Computed properties of YPt4CuGa2 (P4/mmm)

YPt4CuGa2 was built from YRh4CuGa2 (P4/mmm) by replacing Rh by Pt.

Method
r2SCAN: meta-GGA DFT (our DFT code), gave the structure
HSE06: hybrid DFT (our DFT code), at the r2SCAN geometry
PBEsol: plane-wave DFT (our DFT code), relaxed for itself
HISS+SOC: hybrid DFT (our DFT code), at the r2SCAN geometry

Computing times, on virtual CPUs of a shared AMD EPYC server
Method | k-points | One run
r2SCAN (our DFT code) | 9×9×6 | 64 s on 1 CPU
r2SCAN (VASP) | 9×9×6 | not given
PBEsol (our DFT code) | 9×9×6 | 46 s on 1 CPU
MS0 (VASP) | 9×9×6 | not given
r2SCAN+SOC (our DFT code) | 9×9×6 | 78 s on 2 CPUs
HISS+SOC (our DFT code) | 7×7×5 | 2.3 min on 16 CPUs
HSE06 (our DFT code) | 7×7×5 | 50 s on 6 CPUs
One run is the wall time to compute the 8-atom cell from scratch, at fixed geometry with those k-points, plus any analysis of its bands, orbitals and charges, which differs between methods.

The cell's proportions changed by 27% as it relaxed. A machine-learned potential finds that this structure, once disturbed, distorts and gains at least 11 meV per atom. HSE06 tends to make a metal's bands too wide and its moments too large, so a GGA is often nearer to measurement. HISS+SOC tends to make a metal's bands too wide and its moments too large, so a GGA is often nearer to measurement. HISS is a doubly range-separated hybrid on PBE, with exact exchange only at middle range. The density of states is a broadened average over interpolated bands, and can be 20% or more from the value at the Fermi level itself.

Properties
Formation energy (eV/atom): r2SCAN gives −0.682, PBEsol gives −0.648
Volume per atom (Å³): r2SCAN gives 15.75, PBEsol gives 15.46
Bulk modulus (GPa): PBEsol gives 180
Density of states at E_F (states/eV per atom): r2SCAN gives 0.37, HSE06 gives 0.28, PBEsol gives 0.38, HISS+SOC gives 0.27
Shear modulus (GPa): PBEsol gives 57
Debye temperature from elasticity (K): PBEsol gives 268
Highest phonon at Γ (cm⁻¹): PBEsol gives 237

It has no band gap in r2SCAN. It has none in HISS+SOC or HSE06 either.

Stability
At 0 K, PBEsol finds it unstable, with imaginary vibration at the zone centre (down to 44i cm⁻¹).

Structure
The crystal is tetragonal (P4/mmm). Its primitive cell in fractional coordinates:
a, b, c = 4.121, 4.121, 7.42 Å; α, β, γ = 90°, 90°, 90°
Cu 0.5 0.5 0.5
Ga 0 0 0.5
Ga 0.5 0.5 0
Y 0 0 0
Pt 0 0.5 0.2731
Pt 0 0.5 0.7269
Pt 0.5 0 0.2731
Pt 0.5 0 0.7269